Relaxed structures: FeAs

In FeAs, every As atom was replaced by P or Bi. Each began in the structure of FeAs, and the atoms and the lattice relaxed within its symmetry.

FeAs (Pnma), spin-polarized, relaxed in PBE (GPAW):
{"group": "Pnma", "cell": {"a": 5.483, "b": 3.289, "c": 6.056}, "sites": [["As", "4c", 0.2004, 0.25, 0.427], ["Fe", "4c", 0.0018, 0.25, 0.7986]]}

FeAs (Pnma), spin-polarized, relaxed in rev-vdW-DF2 (VASP):
{"group": "Pnma", "cell": {"a": 5.442, "b": 3.253, "c": 6.018}, "sites": [["As", "4c", 0.2009, 0.25, 0.427], ["Fe", "4c", 0.0013, 0.25, 0.7984]]}

FeAs (Pnma), spin-polarized, relaxed in PBEsol (SIESTA):
{"group": "Pnma", "cell": {"a": 5.444, "b": 3.247, "c": 5.971}, "sites": [["As", "4c", 0.1992, 0.25, 0.4264], ["Fe", "4c", 0.0026, 0.25, 0.8]]}

FeP (Pnma), spin-polarized, relaxed in PBE (GPAW):
{"group": "Pnma", "cell": {"a": 5.179, "b": 3.066, "c": 5.789}, "sites": [["Fe", "4c", 0.0006, 0.25, 0.7981], ["P", "4c", 0.1912, 0.25, 0.4326]]}

FeP (Pnma), spin-polarized, relaxed in rev-vdW-DF2 (VASP):
{"group": "Pnma", "cell": {"a": 5.151, "b": 3.04, "c": 5.756}, "sites": [["Fe", "4c", 0.0007, 0.25, 0.7978], ["P", "4c", 0.1922, 0.25, 0.4325]]}

FeBi (Cmcm), spin-polarized, not the ground state, relaxed in PBE (GPAW) (doubtful):
{"group": "Cmcm", "cell": {"a": 3.961, "b": 7.628, "c": 5.472}, "sites": [["Bi", "4c", 0, 0.1816, 0.25], ["Fe", "4b", 0, 0.5, 0]]}

FeBi (Cmcm), spin-polarized, not the ground state, relaxed in rev-vdW-DF2 (VASP):
{"group": "Cmcm", "cell": {"a": 3.881, "b": 7.473, "c": 5.49}, "sites": [["Bi", "4c", 0, 0.1821, 0.25], ["Fe", "4b", 0, 0.5, 0]]}

FeBi (Cmcm), spin-polarized, not the ground state, relaxed in PBEsol (SIESTA):
{"group": "Cmcm", "cell": {"a": 3.911, "b": 7.612, "c": 5.404}, "sites": [["Bi", "4c", 0, 0.1819, 0.25], ["Fe", "4b", 0, 0.5, 0]]}

FeP (Pnma), held on the lattice of FeAs, spin-polarized, relaxed in PBE (GPAW):
{"group": "Pnma", "cell": {"a": 5.483, "b": 3.289, "c": 6.056}, "sites": [["Fe", "4c", 0.0054, 0.75, 0.7055], ["P", "4c", 0.2025, 0.25, 0.9281]]}

FeP (Pnma), held on the lattice of FeAs, spin-polarized, relaxed in rev-vdW-DF2 (VASP):
{"group": "Pnma", "cell": {"a": 5.442, "b": 3.254, "c": 6.018}, "sites": [["Fe", "4c", 0.0086, 0.75, 0.2055], ["P", "4c", 0.2019, 0.25, 0.4277]]}

FeP (Pnma), held on the lattice of FeAs, spin-polarized, relaxed in PBEsol (SIESTA):
{"group": "Pnma", "cell": {"a": 5.446, "b": 3.247, "c": 5.97}, "sites": [["Fe", "4c", 0.0051, 0.75, 0.7043], ["P", "4c", 0.1997, 0.25, 0.9285]]}
